Relaxed structures: Cs2SnF6

Films of Cs2SnF6 with (11-20) faces were cut to different thicknesses. Each has the bulk's composition, and bare surfaces. Indices refer to the conventional cell of the ordered crystal (P-3m1). The in-plane lattice was held at the bulk's, and all atoms relaxed.

The (11-20) surface of Cs2SnF6 (P-3m1), 6.3 Å film, relaxed in PBEsol (GPAW):
18
Lattice="5.0059 0 0 0 10.8812 0 0 0 19.023" pbc="T T F"
F 3.841 4.615 6.856
F 1.164 6.266 6.856
Cs 3.417 2.028 7.906
Cs 1.589 8.854 7.906
Sn 0 5.441 8.183
F 1.005 3.713 8.275
F 4.001 7.169 8.275
F 1.109 0.749 9.337
F 3.897 10.132 9.337
F 3.897 4.691 9.686
F 1.109 6.19 9.686
F 4.001 1.728 10.748
F 1.005 9.153 10.748
Sn 0 0 10.84
Cs 1.589 3.413 11.117
Cs 3.417 7.468 11.117
F 1.164 0.825 12.167
F 3.841 10.056 12.167

The (11-20) surface of Cs2SnF6 (P-3m1), 9.4 Å film, relaxed in PBEsol (GPAW):
27
Lattice="5.0059 0 0 0 10.8812 0 0 0 22.1659" pbc="T T F"
F 3.866 4.545 6.603
F 1.14 6.337 6.603
Sn 0 5.441 7.901
Cs 3.41 2.081 8.05
F 1.025 3.725 8.06
F 3.981 7.157 8.06
Cs 1.596 8.8 8.05
F 3.897 4.665 9.396
F 1.109 6.216 9.396
F 1.093 0.809 9.633
F 3.913 10.072 9.633
Sn 0 0 11.083
F 3.915 1.659 11.083
Cs 1.422 3.723 11.083
Cs 3.584 7.159 11.083
F 1.091 9.222 11.083
F 1.093 0.809 12.533
F 3.913 10.072 12.533
F 3.897 4.665 12.77
F 1.109 6.216 12.77
Cs 3.41 2.081 14.116
F 1.025 3.725 14.106
F 3.981 7.157 14.106
Cs 1.596 8.8 14.116
Sn 0 5.441 14.264
F 3.866 4.545 15.563
F 1.14 6.337 15.563

The (11-20) surface of Cs2SnF6 (P-3m1), 12.6 Å film, relaxed in PBEsol (GPAW):
36
Lattice="5.0059 0 0 0 10.8812 0 0 0 25.3089" pbc="T T F"
F 3.856 4.58 6.685
F 1.15 6.301 6.685
Cs 3.394 2.087 7.989
Sn 0 5.441 7.999
Cs 1.612 8.794 7.989
F 1.016 3.722 8.138
F 3.99 7.159 8.138
F 1.094 0.801 9.474
F 3.894 4.669 9.492
F 1.112 6.212 9.492
F 3.912 10.08 9.474
Sn 0 0 10.925
F 3.921 1.663 10.946
F 1.084 9.218 10.946
Cs 1.459 3.685 11.161
Cs 3.547 7.197 11.161
F 1.103 0.821 12.356
F 3.903 10.06 12.356
F 3.903 4.62 12.953
F 1.103 6.262 12.953
Cs 3.547 1.756 14.148
Cs 1.459 9.125 14.148
F 1.084 3.777 14.363
Sn 0 5.441 14.384
F 3.921 7.104 14.363
F 1.112 0.772 15.817
F 3.912 4.64 15.835
F 1.094 6.242 15.835
F 3.894 10.109 15.817
F 3.99 1.719 17.17
F 1.016 9.162 17.17
Sn 0 0 17.309
Cs 1.612 3.354 17.32
Cs 3.394 7.527 17.32
F 1.15 0.861 18.624
F 3.856 10.02 18.624
